Co4Sb4TeS3 (P1)

Co4Sb4TeS3 was derived from CoPS (Pca21) by relaxing it anew from a structure of space group P21/c, then replacing P by Sb, then replacing 25% of the S by Te in an ordered pattern.

Structure relaxed by r2SCAN in the program VASP. Also run on that structure: OFR2 (VASP). Relaxed separately: PBEsol (VASP) and the machine-learned potential MACE-MPA-0.

Computing times, on virtual CPUs of a shared AMD EPYC server
Method | k-points | One run
r2SCAN (VASP) | 6×6×6 | not given
PBEsol (VASP) | 6×6×6 | not given
OFR2 (VASP) | 6×6×6 | not given
HSE06 (VASP) | 6×6×6 | not given
MACE-MPA-0 | n/a | under 1 s on 1 CPU
PBEsol+DMFT (w2dynamics) | 6×6×6 | 16 min on 16 CPUs
One run is the wall time to compute the 12-atom cell from scratch, at fixed geometry with those k-points, plus any analysis of its bands, orbitals and charges, which differs between methods. HSE06 (VASP) takes its exact exchange from every second k-point along each axis. DMFT's k-points and times are for primitive cells, which can have fewer atoms, and one run covers its bands and all the iterations of its loop.

The properties listed below are for a state with no moment on Co. The formation energy's elemental references include the S8 molecule. OFR2 is an orbital-free form of r2SCAN, made for metals, which takes the density's Laplacian in place of the kinetic energy density. The density of states is a broadened average over interpolated bands, and can be 20% or more from the value at the Fermi level itself. A review of the runs doubts the density of states, as the average over energy may be far from the value at the Fermi level itself, and can even change the other way.

Method | Formation energy (eV/atom) | Volume per atom (Å³) | Bulk modulus (GPa) | Density of states within 0.4 eV of E_F (states/eV per atom)
r2SCAN | −0.287 | 18.04 | n/a | 0.23
PBEsol | −0.365 | 17.50 | n/a | 0.34
MACE-MPA-0 | −0.304 | 17.88 | 103 | n/a
OFR2 | n/a | n/a | n/a | 0.27

It has no band gap in r2SCAN, and the states at the Fermi level are mainly Co d. Dynamical mean-field theory (PBEsol+DMFT in w2dynamics; U = 7.3 eV and J = 0.88 eV on Co d; a static U of 3 eV on S p and 2 eV on Sb p and 2 eV on Te p) describes the paramagnet at 600 K. Such results depend on U and J, and some true Mott insulators stay metals. The paramagnet is a Fermi liquid. It has a mass enhancement of 1.2 and no large unscreened d moment.

At 0 K, MACE-MPA-0 finds no imaginary vibration at the zone centre. Its r2SCAN energy of mixing from CoSbS and CoSbTe in the P21/c structure is +50 meV/atom.

The crystal is triclinic (P1). Its primitive cell in POSCAR format:
Co4Sb4TeS3
1.0
6.1587 -0.0444 -0.1194
-0.042 5.9336 0.0325
-1.5836 0.0441 5.9564
Sb Te S Co
4 1 3 4
Direct
0.1487 0.1294 0.8565
0.854 0.8748 0.1464
0.8544 0.6271 0.6431
0.1345 0.3577 0.3659
0.3598 0.6375 0.1407
0.6433 0.3661 0.8527
0.6387 0.1323 0.356
0.359 0.8709 0.6413
0.2699 0.0003 0.2696
0.7286 0.0128 0.7357
0.7389 0.4795 0.2431
0.2701 0.5118 0.7491